Relaxed structures: Mg2SnSiN4

In Mg2SnSiN4, one N atom in 16 (site 4 of 4) was replaced by C or As. All runs used one cell of 32 atoms, in which the atoms and the lattice relaxed.

Mg2SnSiN4 (P21), relaxed in r2SCAN+D3(BJ):
{"group": "P2_1", "cell": {"a": 5.607, "b": 5.107, "c": 6.691, "beta": 90.4}, "sites": [["Mg", "2a", 0.0737, 0.4934, 0.3662], ["Mg", "2a", 0.4025, 0.9959, 0.8854], ["N", "2a", 0.058, 0.8439, 0.9109], ["N", "2a", 0.0613, 0.9082, 0.3426], ["N", "2a", 0.3744, 0.4015, 0.8799], ["N", "2a", 0.4313, 0.4038, 0.3733], ["Si", "2a", 0.0767, 0.5003, 0.8852], ["Sn", "2a", 0.4197, 0.001, 0.3599]]}

C substituting for N (site 4 of 4) in Mg2SnSiN4 (P21), 1 in 16, spin-polarized, relaxed in HSE06:
32
Lattice="-5.6392 5.1244 -0.017 5.6515 5.1381 -0.0163 0.0128 -5.1094 -6.7212" pbc="T T T"
N -0.294 4.352 -6.154
N -0.33 -0.768 -6.148
Si -0.458 -2.528 -6.026
Mg -2.276 0.006 -5.962
Mg 3.394 0.012 -5.976
N 3.521 2.102 -5.977
Si -0.394 2.585 -5.969
N -2.063 2.088 -5.931
C 0.363 -2.987 -4.421
N 0.394 2.137 -4.443
Mg 0.446 -0.01 -4.271
Sn -3.221 2.597 -4.316
Sn 2.418 2.576 -4.322
N 2.477 -0.459 -4.211
N 2.461 4.633 -4.222
Mg 0.43 4.997 -4.231
N -2.392 2.071 -2.534
N 3.188 2.077 -2.513
Mg -0.4 2.53 -2.479
Sn -2.36 5.152 -2.435
Sn 3.283 5.159 -2.444
Mg -0.444 7.647 -2.413
N -0.359 -0.479 -2.302
N -0.359 4.65 -2.29
Si 0.43 0 -0.782
Mg -3.375 2.555 -0.812
Mg 2.268 2.553 -0.758
N -3.531 4.638 -0.839
N 2.118 4.636 -0.836
Si 0.442 5.136 -0.789
N 0.317 1.758 -0.637
N 0.35 6.892 -0.612

C substituting for N (site 4 of 4) in Mg2SnSiN4 (P21), 1 in 16, spin-polarized, relaxed in PBEsol:
32
Lattice="-5.6576 5.1269 -0.0112 5.6666 5.1367 -0.0162 0.018 -5.1138 -6.7474" pbc="T T T"
N -0.329 -0.769 -6.174
N -0.289 4.353 -6.169
Si -0.454 -2.534 -6.04
Mg -2.277 0.003 -5.982
Mg 3.412 0 -5.998
N -2.067 2.085 -5.956
N 3.534 2.092 -6.005
Si -0.392 2.582 -5.986
N 0.388 2.122 -4.455
C 0.354 -2.971 -4.427
Mg 0.442 -0.03 -4.281
Sn -3.24 2.584 -4.33
Sn 2.423 2.561 -4.338
Mg 0.432 5.017 -4.25
N 2.483 -0.457 -4.232
N 2.467 4.633 -4.242
N -2.395 2.079 -2.536
N 3.198 2.081 -2.515
Mg -0.394 2.525 -2.493
Sn 3.292 5.152 -2.45
Sn -2.364 5.144 -2.439
Mg -0.442 7.651 -2.425
N -0.351 -0.474 -2.31
N -0.347 4.65 -2.302
Si 0.434 0.002 -0.782
Mg 2.271 2.548 -0.757
Mg -3.388 2.552 -0.812
N -3.542 4.637 -0.829
N 2.124 4.633 -0.828
Si 0.445 5.141 -0.791
N 0.316 1.763 -0.639
N 0.347 6.899 -0.613

C substituting for N (site 4 of 4) in Mg2SnSiN4 (P21), 1 in 16, spin-polarized, relaxed in r2SCAN:
32
Lattice="-5.6539 5.1261 -0.0157 5.6645 5.1377 -0.0159 0.0143 -5.1112 -6.7336" pbc="T T T"
N -0.331 -0.767 -6.161
N -0.295 4.354 -6.164
Si -0.457 -2.529 -6.035
Mg -2.279 0.004 -5.973
Mg 3.405 0.007 -5.987
N 3.533 2.098 -5.995
Si -0.396 2.586 -5.98
N -2.065 2.086 -5.947
C 0.356 -2.984 -4.426
N 0.387 2.133 -4.45
Mg 0.445 -0.016 -4.277
Sn -3.234 2.592 -4.325
Sn 2.422 2.569 -4.331
N 2.48 -0.455 -4.224
N 2.464 4.636 -4.234
Mg 0.431 5.002 -4.24
N -2.395 2.078 -2.534
N 3.198 2.081 -2.511
Mg -0.399 2.528 -2.485
Sn -2.364 5.148 -2.437
Sn 3.291 5.155 -2.447
Mg -0.444 7.648 -2.418
N -0.352 -0.478 -2.306
N -0.351 4.65 -2.295
Si 0.432 0.002 -0.781
Mg -3.385 2.554 -0.812
Mg 2.272 2.55 -0.757
N -3.543 4.638 -0.832
N 2.119 4.634 -0.829
Si 0.444 5.139 -0.789
N 0.318 1.761 -0.638
N 0.35 6.896 -0.612

C substituting for N (site 4 of 4) in Mg2SnSiN4 (P21), 1 in 16, spin-polarized, relaxed in r2SCAN+D3(BJ):
32
Lattice="-5.6349 5.0972 -0.0151 5.6461 5.1094 -0.0167 0.0148 -5.0826 -6.7131" pbc="T T T"
N -0.33 -0.759 -6.139
N -0.294 4.335 -6.143
Si -0.457 -2.515 -6.017
Mg -2.271 0.002 -5.954
Mg 3.394 0.005 -5.97
N 3.52 2.086 -5.98
Si -0.396 2.573 -5.961
N -2.061 2.075 -5.931
C 0.351 -2.969 -4.41
N 0.382 2.122 -4.433
Mg 0.439 -0.018 -4.264
Sn 2.413 2.55 -4.319
Sn -3.226 2.574 -4.312
N 2.469 -0.446 -4.213
N 2.455 4.615 -4.224
Mg 0.428 4.973 -4.228
N -2.385 2.071 -2.524
N 3.19 2.075 -2.502
Mg -0.394 2.512 -2.479
Sn -2.354 5.115 -2.428
Sn 3.283 5.122 -2.439
Mg -0.439 7.601 -2.412
N -0.345 -0.477 -2.302
N -0.344 4.624 -2.29
Si 0.433 0.003 -0.78
Mg -3.374 2.537 -0.81
Mg 2.264 2.533 -0.755
N -3.529 4.611 -0.826
N 2.116 4.608 -0.824
Si 0.445 5.111 -0.786
N 0.318 1.755 -0.638
N 0.35 6.862 -0.611

As substituting for N (site 4 of 4) in Mg2SnSiN4 (P21), 1 in 16, relaxed in HSE06:
32
Lattice="-5.6938 5.2214 -0.0301 5.6533 5.1772 -0.0109 0.0281 -5.1726 -6.8351" pbc="T T T"
N -0.327 4.356 -6.355
Si -0.554 -2.48 -6.278
N -0.361 -0.737 -6.308
N 3.454 2.142 -6.166
Mg -2.332 0.035 -6.071
Mg 3.435 0.036 -6.118
Si -0.386 2.596 -6.1
N -2.066 2.127 -6.044
N 0.414 2.225 -4.546
Sn 2.494 2.543 -4.39
Sn -3.094 2.736 -4.379
N 2.562 -0.406 -4.287
Mg 0.448 -0.077 -4.343
As -5.439 2.027 -4.322
N 2.519 4.591 -4.295
Mg 0.439 4.694 -4.335
N -2.38 2.132 -2.577
N 3.139 2.084 -2.506
Mg -0.379 2.487 -2.517
Sn -2.342 5.263 -2.475
Sn 3.218 5.261 -2.511
N -0.402 -0.339 -2.315
N -0.382 4.614 -2.311
Mg -0.645 7.993 -2.154
Mg -3.446 2.65 -0.891
N 2.101 4.701 -0.865
N -3.584 4.756 -0.899
Si 0.431 0.046 -0.8
Si 0.41 5.193 -0.843
Mg 2.239 2.599 -0.736
N 0.306 1.81 -0.65
N 0.31 6.955 -0.632

As substituting for N (site 4 of 4) in Mg2SnSiN4 (P21), 1 in 16, relaxed in PBEsol:
32
Lattice="-5.7048 5.2296 -0.0262 5.6621 5.183 -0.0131 0.0329 -5.1807 -6.8561" pbc="T T T"
N -0.324 4.363 -6.373
Si -0.548 -2.481 -6.293
N -0.355 -0.732 -6.321
N 3.462 2.141 -6.197
Mg -2.331 0.032 -6.09
Mg 3.449 0.034 -6.139
N -2.07 2.126 -6.067
Si -0.385 2.597 -6.118
N 0.409 2.222 -4.556
Mg 0.445 -0.071 -4.357
Sn 2.504 2.535 -4.406
Sn -3.11 2.737 -4.393
N 2.563 -0.396 -4.307
As -5.465 2.021 -4.321
N 2.52 4.597 -4.316
Mg 0.437 4.691 -4.348
N -2.381 2.145 -2.58
N 3.146 2.09 -2.507
Mg -0.37 2.479 -2.525
Sn -2.341 5.263 -2.48
Sn 3.22 5.267 -2.522
N -0.391 -0.331 -2.329
N -0.369 4.611 -2.322
Mg -0.647 8.014 -2.154
Mg -3.456 2.655 -0.895
N 2.107 4.704 -0.859
N -3.589 4.759 -0.892
Si 0.435 0.05 -0.801
Si 0.412 5.201 -0.846
Mg 2.242 2.602 -0.735
N 0.31 1.817 -0.647
N 0.309 6.966 -0.636

As substituting for N (site 4 of 4) in Mg2SnSiN4 (P21), 1 in 16, relaxed in r2SCAN:
32
Lattice="-5.7064 5.2216 -0.0288 5.6666 5.1783 -0.0116 0.029 -5.1737 -6.85" pbc="T T T"
N -0.328 4.36 -6.367
Si -0.553 -2.48 -6.292
N -0.363 -0.736 -6.323
N 3.466 2.141 -6.187
Mg -2.335 0.031 -6.084
Mg 3.444 0.036 -6.134
N -2.069 2.125 -6.063
Si -0.388 2.598 -6.115
N 0.407 2.223 -4.556
Mg 0.446 -0.078 -4.354
Sn 2.499 2.533 -4.4
Sn -3.102 2.736 -4.389
N 2.566 -0.394 -4.3
As -5.451 2.03 -4.33
N 2.524 4.591 -4.309
Mg 0.442 4.696 -4.345
N -2.383 2.138 -2.578
N 3.149 2.09 -2.504
Mg -0.377 2.481 -2.523
Sn -2.345 5.258 -2.475
Sn 3.225 5.258 -2.516
N -0.396 -0.337 -2.32
N -0.372 4.611 -2.317
Mg -0.642 7.993 -2.163
Mg -3.454 2.648 -0.891
N 2.103 4.701 -0.858
N -3.596 4.753 -0.892
Si 0.432 0.047 -0.8
Si 0.411 5.195 -0.844
Mg 2.243 2.598 -0.736
N 0.308 1.813 -0.649
N 0.311 6.959 -0.634

As substituting for N (site 4 of 4) in Mg2SnSiN4 (P21), 1 in 16, relaxed in r2SCAN+D3(BJ):
32
Lattice="-5.6848 5.1958 -0.0272 5.6434 5.1507 -0.0125 0.0312 -5.1475 -6.8271" pbc="T T T"
Si -0.549 -2.466 -6.268
N -0.36 -0.726 -6.297
N -0.327 4.34 -6.344
N 3.451 2.129 -6.171
Mg -2.326 0.028 -6.063
Mg 3.434 0.034 -6.115
Si -0.387 2.582 -6.094
N -2.064 2.112 -6.044
N 0.402 2.207 -4.539
Sn 2.489 2.511 -4.387
Sn -3.095 2.723 -4.376
N 2.554 -0.383 -4.289
Mg 0.44 -0.076 -4.34
As -5.437 2.018 -4.308
N 2.511 4.567 -4.298
Mg 0.437 4.665 -4.33
N -2.373 2.134 -2.568
N 3.137 2.082 -2.493
Mg -0.37 2.459 -2.515
Sn -2.33 5.228 -2.465
Sn 3.21 5.23 -2.51
N -0.389 -0.327 -2.317
N -0.365 4.58 -2.311
Mg -0.64 7.959 -2.152
Mg -3.442 2.634 -0.889
N -3.579 4.728 -0.887
N 2.099 4.675 -0.852
Si 0.433 0.049 -0.797
Si 0.412 5.168 -0.841
Mg 2.236 2.583 -0.732
N 0.31 1.808 -0.645
N 0.31 6.925 -0.635
